Relaxed structures: In8P7As

One point defect at a time was put into In8P7As: As-on-In antisite (site 1 of 6); In vacancy (site 2 of 6). The perfect cell has 32 atoms. Its lattice was held, and the atoms relaxed.

In8P7As (Amm2), relaxed in r2SCAN (VASP):
{"group": "Amm2", "cell": {"a": 4.195, "b": 8.391, "c": 23.692}, "sites": [["As", "2a", 0, 0, 0.4376], ["In", "2b", 0.5, 0, 0.1266], ["In", "2b", 0.5, 0, 0.3717], ["In", "2b", 0.5, 0, 0.6244], ["In", "2b", 0.5, 0, 0.8752], ["In", "4d", 0, 0.2446, 0.0015], ["In", "4d", 0, 0.2478, 0.7494], ["P", "2a", 0, 0, 0.1886], ["P", "2a", 0, 0, 0.6864], ["P", "2a", 0, 0, 0.9374], ["P", "4e", 0.5, 0.2472, 0.8114], ["P", "4e", 0.5, 0.2476, 0.0636]]}

In8P7As (Amm2), relaxed in PBEsol (VASP):
{"group": "Amm2", "cell": {"a": 4.179, "b": 8.358, "c": 23.578}, "sites": [["As", "2a", 0, 0, 0.4377], ["In", "2b", 0.5, 0, 0.1268], ["In", "2b", 0.5, 0, 0.3715], ["In", "2b", 0.5, 0, 0.6244], ["In", "2b", 0.5, 0, 0.8752], ["In", "4d", 0, 0.2442, 0.0016], ["In", "4d", 0, 0.2477, 0.7494], ["P", "2a", 0, 0, 0.1886], ["P", "2a", 0, 0, 0.6864], ["P", "2a", 0, 0, 0.9374], ["P", "4e", 0.5, 0.247, 0.8114], ["P", "4e", 0.5, 0.2474, 0.0636]]}

A neutral As-on-In antisite (site 1 of 6) in In8P7As (Amm2), 32-atom cell, relaxed in r2SCAN (VASP):
32
Lattice="8.3901 0 0 0 -8.3915 0 -4.195 4.1957 -11.846" pbc="T T T"
P 0 -4.196 -10.365
P 4.195 -4.194 -10.363
As 0 -0.007 -10.363
As 4.195 -0.001 -10.368
In -2.098 -4.195 -8.888
In 2.098 -4.195 -8.888
In -2.101 -0.004 -8.8
In 2.101 -0.004 -8.8
P -2.1 -2.125 -7.367
P 2.1 -2.125 -7.367
P -2.095 2.121 -7.379
P 2.095 2.121 -7.379
In 0 -6.275 -5.91
In 4.195 -6.269 -5.919
In 0 -2.117 -5.9
As 4.195 -2.112 -5.91
P 0 0.002 -4.467
P 4.195 0.002 -4.479
P 0 -4.198 -4.416
P 4.195 -4.186 -4.43
In 2.099 -4.193 -2.95
In 6.291 -4.193 -2.95
In 2.1 -0.002 -3.004
In 6.29 -0.002 -3.004
P 2.1 -6.314 -1.508
P 6.29 -6.314 -1.508
P 2.099 -2.077 -1.506
P 6.291 -2.077 -1.506
In 0 -6.339 -0.041
In 4.195 -6.341 -0.038
In 0 -2.051 -0.037
In 4.195 -2.057 -0.032

A neutral As-on-In antisite (site 1 of 6) in In8P7As (Amm2), 32-atom cell, relaxed in PBEsol (VASP):
32
Lattice="8.3571 0 0 0 -8.358 0 -4.1786 4.179 -11.7888" pbc="T T T"
P 0 -4.177 -10.312
P 4.179 -4.176 -10.313
As 0 -0.009 -10.312
As 4.179 -0.002 -10.32
In -2.091 -4.177 -8.845
In 2.091 -4.177 -8.845
In -2.094 -0.006 -8.753
In 2.094 -0.006 -8.753
P -2.098 -2.118 -7.325
P 2.098 -2.118 -7.325
P -2.086 2.114 -7.343
P 2.086 2.114 -7.343
In 0 -6.249 -5.881
In 4.179 -6.243 -5.89
In 0 -2.108 -5.87
As 4.179 -2.105 -5.881
P 4.179 -0.005 -4.465
P 0 -4.182 -4.393
P 4.179 -4.164 -4.412
P 0 0.003 -4.447
In 2.093 -0.003 -2.992
In 6.264 -0.003 -2.992
In 2.092 -4.175 -2.936
In 6.265 -4.175 -2.936
P 2.093 -6.289 -1.504
P 6.264 -6.289 -1.504
P 2.092 -2.068 -1.499
P 6.265 -2.068 -1.499
In 0 -6.316 -0.045
In 4.179 -6.318 -0.04
In 0 -2.041 -0.038
In 4.179 -2.047 -0.031

A neutral In vacancy (site 2 of 6) in In8P7As (Amm2), 32-atom cell, spin-polarized, relaxed in r2SCAN (VASP):
{"group": "Imm2", "cell": {"a": 8.39, "b": 8.391, "c": 23.692}, "sites": [["As", "4c", 0.2478, 0, 0.6894], ["In", "2a", 0, 0, 0.125], ["In", "2a", 0, 0, 0.3768], ["In", "2a", 0, 0, 0.6215], ["In", "2a", 0, 0, 0.8743], ["In", "2b", 0, 0.5, 0.1228], ["In", "2b", 0, 0.5, 0.3746], ["In", "2b", 0, 0.5, 0.6239], ["In", "8e", 0.243, 0.2585, 0.7545], ["In", "8e", 0.2478, 0.2551, 0.9966], ["P", "4c", 0.2406, 0.5, 0.9328], ["P", "4c", 0.2489, 0.5, 0.6875], ["P", "4c", 0.2498, 0, 0.937], ["P", "4d", 0, 0.2476, 0.3131], ["P", "4d", 0, 0.2486, 0.0613], ["P", "4d", 0, 0.2506, 0.5599], ["P", "4d", 0, 0.2623, 0.819]]}

A neutral In vacancy (site 2 of 6) in In8P7As (Amm2), 32-atom cell, spin-polarized, relaxed in PBEsol (VASP):
{"group": "Imm2", "cell": {"a": 8.357, "b": 8.358, "c": 23.578}, "sites": [["As", "4c", 0.2464, 0.5, 0.1907], ["In", "2a", 0, 0, 0.1227], ["In", "2a", 0, 0, 0.6238], ["In", "2a", 0, 0, 0.8745], ["In", "2b", 0, 0.5, 0.1213], ["In", "2b", 0, 0.5, 0.3723], ["In", "2b", 0, 0.5, 0.6251], ["In", "2b", 0, 0.5, 0.879], ["In", "8e", 0.2404, 0.2398, 0.2556], ["In", "8e", 0.2464, 0.2424, 0.4955], ["P", "4c", 0.2295, 0, 0.4297], ["P", "4c", 0.2479, 0, 0.1874], ["P", "4c", 0.2485, 0.5, 0.4366], ["P", "4d", 0, 0.2272, 0.3222], ["P", "4d", 0, 0.2506, 0.5613], ["P", "4d", 0, 0.2508, 0.0587], ["P", "4d", 0, 0.2539, 0.8135]]}
